Relaxed structures: Hf2ZrTi2N5

Biaxial strain was applied to Hf2ZrTi2N5 in the (001) plane. Positive strain is tensile. Indices refer to the conventional cell of the ordered crystal (I4/mmm). The atoms and the rest of the lattice relaxed, so that the only stress is the imposed one.

Hf2ZrTi2N5 (I4/mmm), -1.5% biaxial strain in the (001) plane, relaxed in PBEsol (VASP):
{"group": "I4/mmm", "cell": {"a": 3.075, "c": 22.195}, "sites": [["Hf", "4e", 0, 0, 0.1963], ["N", "2b", 0, 0, 0.5], ["N", "4e", 0, 0, 0.0998], ["N", "4e", 0, 0, 0.3007], ["Ti", "4e", 0, 0, 0.4005], ["Zr", "2a", 0, 0, 0]]}

Hf2ZrTi2N5 (I4/mmm), -0.75% biaxial strain in the (001) plane, relaxed in PBEsol (VASP):
{"group": "I4/mmm", "cell": {"a": 3.098, "c": 22.127}, "sites": [["Hf", "4e", 0, 0, 0.1965], ["N", "2b", 0, 0, 0.5], ["N", "4e", 0, 0, 0.0999], ["N", "4e", 0, 0, 0.3009], ["Ti", "4e", 0, 0, 0.4006], ["Zr", "2a", 0, 0, 0]]}

Hf2ZrTi2N5 (I4/mmm), +0.75% biaxial strain in the (001) plane, relaxed in PBEsol (VASP):
{"group": "I4/mmm", "cell": {"a": 3.145, "c": 21.989}, "sites": [["Hf", "4e", 0, 0, 0.1969], ["N", "2b", 0, 0, 0.5], ["N", "4e", 0, 0, 0.1001], ["N", "4e", 0, 0, 0.3013], ["Ti", "4e", 0, 0, 0.4009], ["Zr", "2a", 0, 0, 0]]}

Hf2ZrTi2N5 (I4/mmm), +1.5% biaxial strain in the (001) plane, relaxed in PBEsol (VASP):
{"group": "I4/mmm", "cell": {"a": 3.168, "c": 21.922}, "sites": [["Hf", "4e", 0, 0, 0.1971], ["N", "2b", 0, 0, 0.5], ["N", "4e", 0, 0, 0.1002], ["N", "4e", 0, 0, 0.3015], ["Ti", "4e", 0, 0, 0.4011], ["Zr", "2a", 0, 0, 0]]}

Hf2ZrTi2N5 (I4/mmm), +1.5% biaxial strain in the (001) plane, other dimensions held, relaxed in PBEsol (VASP):
{"group": "I4/mmm", "cell": {"a": 3.168, "c": 22.059}, "sites": [["Hf", "4e", 0, 0, 0.1969], ["N", "2b", 0, 0, 0.5], ["N", "4e", 0, 0, 0.1001], ["N", "4e", 0, 0, 0.3014], ["Ti", "4e", 0, 0, 0.401], ["Zr", "2a", 0, 0, 0]]}
